Crystal record: Au3SbSeTe3 (R3m)

This crystal was built from Cu3NbSeTe3 (R3m) by replacing Cu by Au, then replacing Nb by Sb.

r2SCAN: meta-GGA DFT (our DFT code), gave the structure
PBEsol: plane-wave DFT (our DFT code), relaxed for itself
MACE-MPA-0: machine-learned potential, relaxed for itself
r2SCAN+D3(BJ): meta-GGA DFT (our DFT code), relaxed for itself

Computing times, on virtual CPUs of a shared AMD EPYC server
Method | k-points | One run
r2SCAN (our DFT code) | 6×6×6 | 1.8 min on 1 CPU
r2SCAN (VASP) | 6×6×6 | not given
PBEsol (our DFT code) | 6×6×6 | 55 s on 1 CPU
r2SCAN+D3(BJ) (our DFT code) | 6×6×6 | 58 s on 1 CPU
HSE06 (VASP) | 6×6×6 | not given
MACE-MPA-0 | n/a | under 1 s on 1 CPU
One run is the wall time to compute the 8-atom cell from scratch, at fixed geometry with those k-points, plus any analysis of its bands, orbitals and charges, which differs between methods. HSE06 (VASP) takes its exact exchange from every second k-point along each axis.

The density of states is a broadened average over interpolated bands, and can be 20% or more from the value at the Fermi level itself.

data_Au3SbSeTe3
_symmetry_space_group_name_H-M 'R3m'
_symmetry_Int_Tables_number 160
_cell_length_a 8.429
_cell_length_b 8.429
_cell_length_c 10.551
_cell_angle_alpha 90
_cell_angle_beta 90
_cell_angle_gamma 120
loop_
_atom_site_label
_atom_site_fract_x
_atom_site_fract_y
_atom_site_fract_z
Au1 0.1442 0.2885 0.0116
Se1 0 0 0.8739
Sb1 0 0 0.1991
Te1 0.2056 0.4112 0.2499

At 0 K, PBEsol finds no imaginary vibration at the zone centre, though MACE-MPA-0 finds it unstable, with imaginary vibration in a supercell of 64 atoms (down to 28i cm⁻¹). In r2SCAN it is unstable against its elements.

Property | r2SCAN | PBEsol | MACE-MPA-0 | r2SCAN+D3(BJ)
Formation energy (eV/atom) | 0.062 | 0.029 | 0.004 | 0.074
Volume per atom (Å³) | 27.05 | 25.23 | 27.27 | 25.83
Bulk modulus (GPa) | n/a | 58 | n/a | n/a
Density of states at E_F (states/eV per atom) | 0.48 | 0.59 | n/a | 0.53
Shear modulus (GPa) | n/a | 25 | n/a | n/a
Debye temperature from elasticity (K) | n/a | 182 | n/a | n/a

It has no band gap in r2SCAN. It has none in HSE06 either.